Trigonal HfZrSiP from first principles

This crystal was modelled from HfZrAsP (R3m) by replacing As by Si.

Structure relaxed by r2SCAN in our DFT code. Relaxed separately: PBEsol (our DFT code).

Computing times, on virtual CPUs of a shared AMD EPYC server
Method | k-points | One run
r2SCAN (our DFT code) | 12×12×12 | 81 s on 1 CPU
PBEsol (our DFT code) | 12×12×12 | 48 s on 1 CPU
MS-B86bl (VASP) | 12×12×12 | not given
LAK (VASP) | 12×12×12 | not given
HSE06 (our DFT code) | 10×10×10 | 44 s on 8 CPUs
HISS (our DFT code) | 10×10×10 | 45 s on 8 CPUs
RPA@r2SCAN (VASP) | n/a | not given
One run is the wall time to compute the 4-atom cell from scratch, at fixed geometry with those k-points, plus any analysis of its bands, orbitals and charges, which differs between methods. The RPA's time for a cell covers about twenty starts of its program, on the primitive cell and several k-meshes, which count as one run.

The formation energy's elemental references include orthorhombic P. The plasma energy is the unscreened one, from the bands' slopes on the Fermi surface, which was sampled on a fine grid of its own, and not on the k-mesh. It is not the plasmon's energy, which is shifted by transitions between bands. Among metals that have been measured, Drude fits to optical data mostly come within 10% of such values for simple and noble metals. They are up to about 40% lower for transition metals and their compounds, and lower still for strongly correlated ones. The mean over directions is a root mean square. Spin-orbit coupling can matter with Hf: in tests on metals with 5d elements, it lowered the plasma energy by 5% typically and 17% at most. The resistivity is only the part that phonons cause in a perfect, ordered crystal, by the Boltzmann equation with harmonic phonons and no thermal expansion. In tests, half of 74 compounds measured 1.1 to 2 times r2SCAN's value, or 1.2 to 2.1 times PBEsol's, in part from their defects. A quarter measured more, carbides often several times as much, and a few about a third less than was computed. Spin-orbit coupling is left out, and can matter with Hf: in tests with Ta, W, Re, Ir and Pt, leaving it out put the resistivity 4 to 36% low. With a mean free path under about 3 nm a real metal's resistivity begins to saturate. That is left out, and may be why PBEsol puts titanium's and vanadium's about 25% high. Vanadium's is 60% high in r2SCAN, which makes its coupling too strong. The mean over directions is the inverse of the mean conductivity, and is near a polycrystal's value.

data_HfZrSiP
_symmetry_space_group_name_H-M 'R3m'
_symmetry_Int_Tables_number 160
_cell_length_a 3.722
_cell_length_b 3.722
_cell_length_c 19.157
_cell_angle_alpha 90
_cell_angle_beta 90
_cell_angle_gamma 120
loop_
_atom_site_label
_atom_site_fract_x
_atom_site_fract_y
_atom_site_fract_z
P1 0 0 0.5946
Si1 0 0 0.4238
Zr1 0 0 0.1799
Hf1 0 0 0.0024

At 0 K, r2SCAN finds no imaginary vibration in a supercell of 256 atoms. The RPA's numerical error is about 5 meV per atom in a crystal with a clear gap and 15 in one without, or at times three times that, so it doesn't resolve smaller differences. In RPA@r2SCAN (VASP), at the r2SCAN geometry, this crystal's formation energy from the elements is −0.890 eV/atom.

Formation energy (eV/atom): r2SCAN gives −0.978, PBEsol gives −0.958
Volume per atom (Å³): r2SCAN gives 19.15, PBEsol gives 18.44
Resistivity from phonons at 300 K (mean over directions), in μΩ cm: r2SCAN gives 118, PBEsol gives 62
Drude plasma energy (mean over directions), in eV: r2SCAN gives 3.02, PBEsol gives 3.62

It has no band gap in r2SCAN, and the states at the Fermi level are mainly Zr d and Hf d. It has none in HSE06 or HISS either.